Relaxed structures: Ru6Cu2IrCo6

A uniaxial stress strained Ru6Cu2IrCo6 along [001]. Positive strain is tensile. Indices refer to the conventional cell of the ordered crystal (Cm). The atoms and the rest of the lattice relaxed, so that the only stress is the imposed one.

Ru6Cu2IrCo6 (Cm), spin-polarized, not the ground state, relaxed in r2SCAN:
{"group": "Cm", "cell": {"a": 4.552, "b": 7.884, "c": 10.675, "beta": 98.18}, "sites": [["Co", "2a", 0.1666, 0.5, 0], ["Co", "2a", 0.4683, 0, 0.4003], ["Co", "4b", 0.1668, 0.1666, 0.9999], ["Co", "4b", 0.4658, 0.3338, 0.4004], ["Cu", "4b", 0.3651, 0.1667, 0.5954], ["Ir", "2a", 0.3647, 0.5, 0.5945], ["Ru", "2a", 0.0671, 0, 0.2029], ["Ru", "2a", 0.2652, 0, 0.8024], ["Ru", "4b", 0.0677, 0.3337, 0.2017], ["Ru", "4b", 0.2686, 0.3343, 0.8026]]}

Ru6Cu2IrCo6 (Cm), -1.6% uniaxial strain along [001], spin-polarized, not the ground state, relaxed in r2SCAN:
{"group": "Cm", "cell": {"a": 4.557, "b": 7.925, "c": 10.505, "beta": 97.75}, "sites": [["Co", "2a", 0.1675, 0.5, 0], ["Co", "2a", 0.3668, 0.5, 0.5994], ["Co", "4b", 0.1668, 0.1665, 0], ["Co", "4b", 0.368, 0.1668, 0.5996], ["Cu", "4b", 0.4674, 0.333, 0.4047], ["Ir", "2a", 0.468, 0, 0.4061], ["Ru", "2a", 0.0676, 0, 0.1978], ["Ru", "2a", 0.2664, 0, 0.797], ["Ru", "4b", 0.064, 0.3342, 0.1972], ["Ru", "4b", 0.2656, 0.3337, 0.7983]]}

Ru6Cu2IrCo6 (Cm), -1.6% uniaxial strain along [001], spin-polarized, not the ground state, relaxed in PBEsol:
{"group": "Cm", "cell": {"a": 4.487, "b": 7.802, "c": 10.332, "beta": 97.76}, "sites": [["Co", "2a", 0.1633, 0.5, 0.9987], ["Co", "2a", 0.3652, 0.5, 0.6023], ["Co", "4b", 0.1681, 0.1647, 0.9986], ["Co", "4b", 0.3709, 0.1647, 0.6025], ["Cu", "4b", 0.4676, 0.333, 0.4057], ["Ir", "2a", 0.4679, 0, 0.407], ["Ru", "2a", 0.0643, 0, 0.1941], ["Ru", "2a", 0.2669, 0, 0.7986], ["Ru", "4b", 0.0624, 0.334, 0.1937], ["Ru", "4b", 0.2671, 0.3333, 0.7991]]}

Ru6Cu2IrCo6 (Cm), -0.8% uniaxial strain along [001], spin-polarized, not the ground state, relaxed in r2SCAN:
{"group": "Cm", "cell": {"a": 4.555, "b": 7.904, "c": 10.59, "beta": 97.96}, "sites": [["Co", "2a", 0.1671, 0.5, 0], ["Co", "2a", 0.3659, 0.5, 0.5995], ["Co", "4b", 0.1666, 0.1666, 0.0001], ["Co", "4b", 0.3678, 0.1665, 0.5996], ["Cu", "4b", 0.4678, 0.3332, 0.4047], ["Ir", "2a", 0.4683, 0, 0.4058], ["Ru", "2a", 0.0679, 0, 0.1977], ["Ru", "2a", 0.2663, 0, 0.7971], ["Ru", "4b", 0.0644, 0.3343, 0.1973], ["Ru", "4b", 0.2656, 0.3337, 0.7983]]}

Ru6Cu2IrCo6 (Cm), -0.8% uniaxial strain along [001], spin-polarized, not the ground state, relaxed in PBEsol:
{"group": "Cm", "cell": {"a": 4.485, "b": 7.783, "c": 10.416, "beta": 97.96}, "sites": [["Co", "2a", 0.1632, 0.5, 0.9987], ["Co", "2a", 0.3644, 0.5, 0.6026], ["Co", "4b", 0.1681, 0.1649, 0.9986], ["Co", "4b", 0.3705, 0.1646, 0.6028], ["Cu", "4b", 0.468, 0.3332, 0.4056], ["Ir", "2a", 0.4682, 0, 0.4067], ["Ru", "2a", 0.065, 0, 0.1937], ["Ru", "2a", 0.2665, 0, 0.7987], ["Ru", "4b", 0.063, 0.3341, 0.1935], ["Ru", "4b", 0.2668, 0.3333, 0.7993]]}

Ru6Cu2IrCo6 (Cm), +0.8% uniaxial strain along [001], spin-polarized, not the ground state, relaxed in r2SCAN:
{"group": "Cm", "cell": {"a": 4.55, "b": 7.865, "c": 10.761, "beta": 98.41}, "sites": [["Co", "2a", 0.167, 0.5, 0], ["Co", "2a", 0.4692, 0, 0.4001], ["Co", "4b", 0.167, 0.1667, 0.9999], ["Co", "4b", 0.466, 0.334, 0.4003], ["Cu", "4b", 0.3646, 0.1665, 0.5954], ["Ir", "2a", 0.3643, 0.5, 0.5948], ["Ru", "2a", 0.0673, 0, 0.2029], ["Ru", "2a", 0.265, 0, 0.8026], ["Ru", "4b", 0.0678, 0.3337, 0.2016], ["Ru", "4b", 0.2682, 0.3343, 0.8026]]}

Ru6Cu2IrCo6 (Cm), +0.8% uniaxial strain along [001], spin-polarized, not the ground state, relaxed in PBEsol:
{"group": "Cm", "cell": {"a": 4.48, "b": 7.747, "c": 10.584, "beta": 98.35}, "sites": [["Co", "2a", 0.1705, 0.5, 0.0012], ["Co", "2a", 0.4703, 0, 0.3968], ["Co", "4b", 0.1654, 0.1651, 0.0014], ["Co", "4b", 0.4639, 0.3356, 0.3968], ["Cu", "4b", 0.3646, 0.1666, 0.5945], ["Ir", "2a", 0.3643, 0.5, 0.5938], ["Ru", "2a", 0.0676, 0, 0.2011], ["Ru", "2a", 0.2671, 0, 0.8072], ["Ru", "4b", 0.0672, 0.3333, 0.2003], ["Ru", "4b", 0.2691, 0.3341, 0.8069]]}

Ru6Cu2IrCo6 (Cm), +1.6% uniaxial strain along [001], spin-polarized, not the ground state, relaxed in r2SCAN:
{"group": "Cm", "cell": {"a": 4.547, "b": 7.848, "c": 10.846, "beta": 98.64}, "sites": [["Co", "2a", 0.1674, 0.5, 0], ["Co", "2a", 0.4701, 0, 0.4], ["Co", "4b", 0.1672, 0.1667, 0.9998], ["Co", "4b", 0.4664, 0.3342, 0.4003], ["Cu", "4b", 0.3641, 0.1664, 0.5954], ["Ir", "2a", 0.3639, 0.5, 0.5951], ["Ru", "2a", 0.0673, 0, 0.2028], ["Ru", "2a", 0.2647, 0, 0.8029], ["Ru", "4b", 0.0678, 0.3337, 0.2016], ["Ru", "4b", 0.2678, 0.3344, 0.8025]]}

Ru6Cu2IrCo6 (Cm), +1.6% uniaxial strain along [001], spin-polarized, not the ground state, relaxed in PBEsol:
{"group": "Cm", "cell": {"a": 4.478, "b": 7.731, "c": 10.668, "beta": 98.55}, "sites": [["Co", "2a", 0.1706, 0.5, 0.0011], ["Co", "2a", 0.4711, 0, 0.3966], ["Co", "4b", 0.1654, 0.1652, 0.0014], ["Co", "4b", 0.4645, 0.3357, 0.3967], ["Cu", "4b", 0.3641, 0.1665, 0.5946], ["Ir", "2a", 0.3639, 0.5, 0.5941], ["Ru", "2a", 0.068, 0, 0.2009], ["Ru", "2a", 0.2664, 0, 0.8076], ["Ru", "4b", 0.0675, 0.3333, 0.2], ["Ru", "4b", 0.2685, 0.3341, 0.8072]]}

Ru6Cu2IrCo6 (Cm), +1.6% uniaxial strain along [001], other dimensions held, spin-polarized, not the ground state, relaxed in r2SCAN:
{"group": "Cm", "cell": {"a": 4.554, "b": 7.884, "c": 10.846, "beta": 98.31}, "sites": [["Co", "2a", 0.167, 0.5, 0], ["Co", "2a", 0.4698, 0, 0.4001], ["Co", "4b", 0.167, 0.1667, 0.9998], ["Co", "4b", 0.4656, 0.3344, 0.4003], ["Cu", "4b", 0.3647, 0.1666, 0.5955], ["Ir", "2a", 0.3645, 0.5, 0.5951], ["Ru", "2a", 0.0672, 0, 0.2028], ["Ru", "2a", 0.2649, 0, 0.8026], ["Ru", "4b", 0.0677, 0.3336, 0.2016], ["Ru", "4b", 0.2683, 0.3344, 0.8026]]}

Ru6Cu2IrCo6 (Cm), +1.6% uniaxial strain along [001], other dimensions held, spin-polarized, not the ground state, relaxed in PBEsol:
{"group": "Cm", "cell": {"a": 4.484, "b": 7.764, "c": 10.668, "beta": 98.29}, "sites": [["Co", "2a", 0.1705, 0.5, 0.0011], ["Co", "2a", 0.4706, 0, 0.3966], ["Co", "4b", 0.1654, 0.1651, 0.0013], ["Co", "4b", 0.4637, 0.3358, 0.3966], ["Cu", "4b", 0.3646, 0.1667, 0.5947], ["Ir", "2a", 0.3644, 0.5, 0.5942], ["Ru", "2a", 0.0675, 0, 0.2009], ["Ru", "2a", 0.267, 0, 0.8075], ["Ru", "4b", 0.067, 0.3333, 0.2], ["Ru", "4b", 0.2693, 0.3342, 0.8073]]}
